Relaxed structures: Fe3Co4Ga

In Fe3Co4Ga, every Co atom was replaced by Ni, Cu or Ir. Each began in the structure of Fe3Co4Ga, and the atoms and the lattice relaxed within its symmetry.

Fe3Co4Ga (P4/mmm), spin-polarized, relaxed in HSE06:
{"group": "P4/mmm", "cell": {"a": 4.04, "c": 5.756}, "sites": [["Co", "4i", 0, 0.5, 0.2433], ["Fe", "1a", 0, 0, 0], ["Fe", "1b", 0, 0, 0.5], ["Fe", "1c", 0.5, 0.5, 0], ["Ga", "1d", 0.5, 0.5, 0.5]]}

Fe3Co4Ga (P4/mmm), spin-polarized, relaxed in HISS:
{"group": "P4/mmm", "cell": {"a": 4.061, "c": 5.77}, "sites": [["Co", "4i", 0, 0.5, 0.2436], ["Fe", "1a", 0, 0, 0], ["Fe", "1b", 0, 0, 0.5], ["Fe", "1c", 0.5, 0.5, 0], ["Ga", "1d", 0.5, 0.5, 0.5]]}

Fe3Ni4Ga (P4/mmm), spin-polarized, relaxed in PBEsol:
{"group": "P4/mmm", "cell": {"a": 3.542, "c": 7.031}, "sites": [["Fe", "1a", 0, 0, 0], ["Fe", "1b", 0, 0, 0.5], ["Fe", "1c", 0.5, 0.5, 0], ["Ga", "1d", 0.5, 0.5, 0.5], ["Ni", "4i", 0, 0.5, 0.2471]]}

Fe3Ni4Ga (P4/mmm), spin-polarized, relaxed in HISS (doubtful: it relaxed to a cell whose proportions differ from the given one's by over 8%):
{"group": "P4/mmm", "cell": {"a": 3.825, "c": 6.527}, "sites": [["Fe", "1a", 0, 0, 0], ["Fe", "1b", 0, 0, 0.5], ["Fe", "1c", 0.5, 0.5, 0], ["Ga", "1d", 0.5, 0.5, 0.5], ["Ni", "4i", 0, 0.5, 0.2579]]}

Fe3Cu4Ga (P4/mmm), spin-polarized, relaxed in PBEsol:
{"group": "P4/mmm", "cell": {"a": 3.528, "c": 7.425}, "sites": [["Cu", "4i", 0, 0.5, 0.2456], ["Fe", "1a", 0, 0, 0], ["Fe", "1b", 0, 0, 0.5], ["Fe", "1c", 0.5, 0.5, 0], ["Ga", "1d", 0.5, 0.5, 0.5]]}

Fe3Ir4Ga (P4/mmm), spin-polarized, relaxed in PBEsol:
{"group": "P4/mmm", "cell": {"a": 4.211, "c": 5.983}, "sites": [["Fe", "1a", 0, 0, 0], ["Fe", "1b", 0, 0, 0.5], ["Fe", "1c", 0.5, 0.5, 0], ["Ga", "1d", 0.5, 0.5, 0.5], ["Ir", "4i", 0, 0.5, 0.2505]]}

Fe3Ir4Ga (P4/mmm), spin-polarized, relaxed in HSE06:
{"group": "P4/mmm", "cell": {"a": 4.283, "c": 5.985}, "sites": [["Fe", "1a", 0, 0, 0], ["Fe", "1b", 0, 0, 0.5], ["Fe", "1c", 0.5, 0.5, 0], ["Ga", "1d", 0.5, 0.5, 0.5], ["Ir", "4i", 0, 0.5, 0.2479]]}

Fe3Ir4Ga (P4/mmm), spin-polarized, relaxed in HISS:
{"group": "P4/mmm", "cell": {"a": 4.264, "c": 5.985}, "sites": [["Fe", "1a", 0, 0, 0], ["Fe", "1b", 0, 0, 0.5], ["Fe", "1c", 0.5, 0.5, 0], ["Ga", "1d", 0.5, 0.5, 0.5], ["Ir", "4i", 0, 0.5, 0.2492]]}

Fe3Cu4Ga (P4/mmm), held on the lattice of Fe3Co4Ga, spin-polarized, relaxed in r2SCAN:
{"group": "P4/mmm", "cell": {"a": 4.014, "c": 5.692}, "sites": [["Cu", "4i", 0, 0.5, 0.2532], ["Fe", "1a", 0, 0, 0], ["Fe", "1b", 0, 0, 0.5], ["Fe", "1c", 0.5, 0.5, 0], ["Ga", "1d", 0.5, 0.5, 0.5]]}

Fe3Cu4Ga (P4/mmm), held on the lattice of Fe3Co4Ga, spin-polarized, relaxed in PBEsol:
{"group": "P4/mmm", "cell": {"a": 3.973, "c": 5.636}, "sites": [["Cu", "4i", 0, 0.5, 0.251], ["Fe", "1a", 0, 0, 0], ["Fe", "1b", 0, 0, 0.5], ["Fe", "1c", 0.5, 0.5, 0], ["Ga", "1d", 0.5, 0.5, 0.5]]}

Fe3Cu4Ga (P4/mmm), held on the lattice of Fe3Co4Ga, spin-polarized, relaxed in HISS:
{"group": "P4/mmm", "cell": {"a": 4.061, "c": 5.77}, "sites": [["Cu", "4i", 0, 0.5, 0.2546], ["Fe", "1a", 0, 0, 0], ["Fe", "1b", 0, 0, 0.5], ["Fe", "1c", 0.5, 0.5, 0], ["Ga", "1d", 0.5, 0.5, 0.5]]}
